Relaxed structures: Ag2CuSn

The amount of Ga in Ag2CuSn was varied, by putting it in place of one Sn atom (site 1 of 2) in cells of 32 and 16 atoms. In each cell the atoms and the lattice relaxed.

Ga substituting for Sn (site 1 of 2) in Ag2CuSn (Pmm2), 12.5% Ga, relaxed in PBE (VASP):
{"group": "Imm2", "cell": {"a": 9.355, "b": 12.02, "c": 10.057}, "sites": [["Ag", "4c", 0.2467, 0, 0.6652], ["Ag", "4c", 0.2496, 0.5, 0.6634], ["Ag", "4d", 0, 0.1213, 0.0746], ["Ag", "4d", 0, 0.1247, 0.585], ["Ag", "4d", 0, 0.2456, 0.8388], ["Ag", "4d", 0, 0.2494, 0.3408], ["Ag", "4d", 0, 0.3734, 0.0792], ["Ag", "4d", 0, 0.3742, 0.5795], ["Cu", "8e", 0.2443, 0.1164, 0.9141], ["Cu", "8e", 0.2499, 0.1252, 0.4178], ["Ga", "2a", 0, 0, 0.8391], ["Sn", "2a", 0, 0, 0.3425], ["Sn", "2b", 0, 0.5, 0.3388], ["Sn", "2b", 0, 0.5, 0.8403], ["Sn", "8e", 0.2489, 0.2489, 0.1646]]}

Ga substituting for Sn (site 1 of 2) in Ag2CuSn (Pmm2), 25% Ga, relaxed in PBE (VASP):
{"group": "Fmm2", "cell": {"a": 9.292, "b": 11.907, "c": 10.095}, "sites": [["Ag", "8c", 0, 0.1215, 0.076], ["Ag", "8c", 0, 0.1265, 0.5794], ["Ag", "8c", 0, 0.2463, 0.8382], ["Ag", "8d", 0.2433, 0, 0.6697], ["Cu", "16e", 0.244, 0.1154, 0.9165], ["Ga", "4a", 0, 0, 0.842], ["Sn", "4a", 0, 0, 0.339], ["Sn", "8b", 0.25, 0.25, 0.1633]]}
